Relaxed structures from a DFT study of Pb on Si's site in Si3N4 (P31c)

They can include metastable forms and reference structures, such as a clean host or a free molecule. Learned potentials proposed many of the starting structures, and made any amorphous part.

A periodic cell (N48PbSi35, charge -2), relaxed in DD-RSH-CAM:
84
Lattice="3.8763 -6.7139 5.6197 -7.7525 0 5.6197 -3.8763 -6.7139 -5.6197" pbc="T T T"
N -3.843 -6.711 -3.999
N -2.684 -8.849 -2.618
N -6.325 -6.691 -2.58
N -2.607 -4.562 -2.621
N -1.564 -11.301 -1.487
N -5.027 -9.263 -1.302
N -1.02 -6.345 -1.277
N -1.127 -2.628 -1.284
Si -3.535 -8.303 -1.193
N -3.874 -6.615 -1.227
N -8.78 -6.412 -1.24
Si -5.498 -6.105 -1.156
Si -2.537 -5.531 -1.189
N -5.59 -4.377 -1.132
Si -6.148 -9.565 0.002
Si -7.952 -7.255 0.023
Si -0.204 -7.299 -0.027
Si -2.271 -2.867 0.004
Si -5.203 -3.24 0.073
Pb -3.026 -10.863 0.21
N -2.752 -8.637 0.212
N -6.298 -6.754 0.223
N -2.664 -4.542 0.219
N -8.748 -7.019 1.548
N -1.023 -6.976 1.517
N -1.648 -2.303 1.533
Si 0.255 -11.679 1.629
N -5.546 -9.022 1.561
Si -10.29 -7.829 1.636
Si -2.536 -7.806 1.625
N -4.992 -4.051 1.582
Si -1.591 -0.56 1.642
N -1.249 -10.961 1.733
Si -5.471 -7.272 1.663
N -3.865 -6.658 1.699
Si -3.528 -4.985 1.66
N -7.725 -4.461 2.502
N 0.042 -4.478 2.527
N -3.851 -11.163 2.692
Si -0.194 -6.181 2.789
Si -7.959 -6.145 2.83
Si -6.163 -3.818 2.819
Si 1.643 -3.83 2.805
Si -9.085 -3.422 2.77
Si -1.289 -3.424 2.812
Si -4.088 -12.863 2.873
Si -5.218 -10.125 2.88
N -6.456 -11.331 3.022
Si -2.247 -10.502 2.965
N 1.388 -6.85 2.995
N -6.301 -6.638 3.027
N -2.577 -4.578 3.032
N -6.519 -2.133 3.015
N -2.648 -8.811 3.052
N -1.007 -6.416 4.34
Si 2.306 -6.235 4.319
N -5.53 -4.369 4.337
N -4.999 -9.311 4.376
Si -7.398 -1.726 4.447
Si -6.452 -12.285 4.48
Si -3.55 -8.387 4.469
N -3.854 -6.681 4.476
Si -5.492 -6.105 4.473
Si -2.53 -5.575 4.45
N -7.66 -8.834 5.176
N -3.84 -2.215 5.313
N 0.023 -8.944 5.35
Si -6.274 -9.562 5.592
Si -0.198 -7.265 5.622
Si -5.181 -3.252 5.607
N -6.552 -11.279 5.846
N 1.482 -6.8 5.784
N -2.644 -4.546 5.828
N -6.454 -2.104 5.824
N -2.582 -8.767 5.853
N -6.314 -6.617 5.865
N -5.51 -9.028 7.109
N -4.987 -4.052 7.117
Si -5.504 -7.305 7.212
N -0.994 -6.975 7.167
Si -2.541 -7.793 7.278
N -3.865 -6.687 7.272
Si -3.541 -4.986 7.268
N -3.824 -6.768 10.05

A periodic cell (N48PbSi35, charge +1, net moment 1 μB), relaxed in DD-RSH-CAM:
84
Lattice="3.8763 -6.7139 5.6197 -7.7525 0 5.6197 -3.8763 -6.7139 -5.6197" pbc="T T T"
N -3.852 -6.754 -3.975
N -2.679 -8.896 -2.598
N -6.33 -6.673 -2.587
N -2.55 -4.625 -2.579
N -5.051 -9.338 -1.304
N -8.783 -6.391 -1.265
N -1.026 -6.4 -1.269
N -1.153 -2.62 -1.263
Si -3.634 -8.36 -1.225
N -3.903 -6.66 -1.209
N -5.633 -4.386 -1.166
Si -5.531 -6.112 -1.147
Si -2.563 -5.579 -1.146
Pb -1.504 -10.174 -0.017
Si -6.178 -9.589 -0.003
Si -7.976 -7.261 0.006
Si -0.191 -7.101 0.037
Si -5.228 -3.243 0.046
Si -2.309 -2.882 0.011
N -2.817 -8.64 0.222
N -6.334 -6.749 0.228
N -2.683 -4.566 0.227
N -5.574 -9.022 1.54
N -8.778 -7.022 1.543
N -1.041 -7.036 1.531
N -1.688 -2.309 1.534
Si -10.292 -7.867 1.637
N -5.026 -4.058 1.555
Si -1.625 -0.575 1.649
Si 0.369 -11.787 1.712
Si -2.613 -7.782 1.666
Si -5.522 -7.288 1.655
N -3.913 -6.666 1.684
Si -3.577 -4.984 1.659
N -1.09 -10.912 1.832
N -0.046 -4.518 2.436
N -3.866 -11.179 2.517
N -7.73 -4.475 2.51
Si 1.516 -3.869 2.662
Si -4.095 -12.868 2.823
Si -5.223 -10.157 2.799
Si -7.974 -6.152 2.812
Si -0.236 -6.196 2.825
Si -6.171 -3.812 2.807
Si -1.364 -3.453 2.793
Si -9.063 -3.442 2.836
Si -2.322 -10.534 2.94
N -6.508 -11.308 3.028
N -2.677 -8.833 3.031
N 1.357 -6.852 2.993
N -6.342 -6.696 3.049
N -2.629 -4.606 3.032
N -6.558 -2.139 3.019
N 2.196 -4.65 4.022
N -5.007 -9.345 4.338
N -5.541 -4.385 4.313
Si -6.454 -12.323 4.441
N -1.028 -6.401 4.356
Si 2.238 -6.314 4.361
Si -5.489 -6.104 4.442
Si -3.545 -8.388 4.46
N -3.873 -6.7 4.468
Si -2.556 -5.578 4.461
Si -7.416 -1.731 4.461
N 0 -8.941 5.334
N -3.862 -2.22 5.3
N -7.598 -8.817 5.351
Si -6.053 -9.66 5.642
Si -0.225 -7.26 5.637
Si -5.191 -3.264 5.575
N -6.604 -11.29 5.835
N -2.618 -8.785 5.846
N 1.435 -6.739 5.824
N -2.668 -4.56 5.837
N -6.475 -2.128 5.829
N -6.306 -6.636 5.861
N -5.524 -9.047 7.143
N -5.035 -4.092 7.08
Si -5.497 -7.299 7.235
N -1.026 -6.999 7.165
Si -2.557 -7.812 7.277
N -3.882 -6.701 7.281
Si -3.57 -4.999 7.255
N -3.863 -6.763 10.07
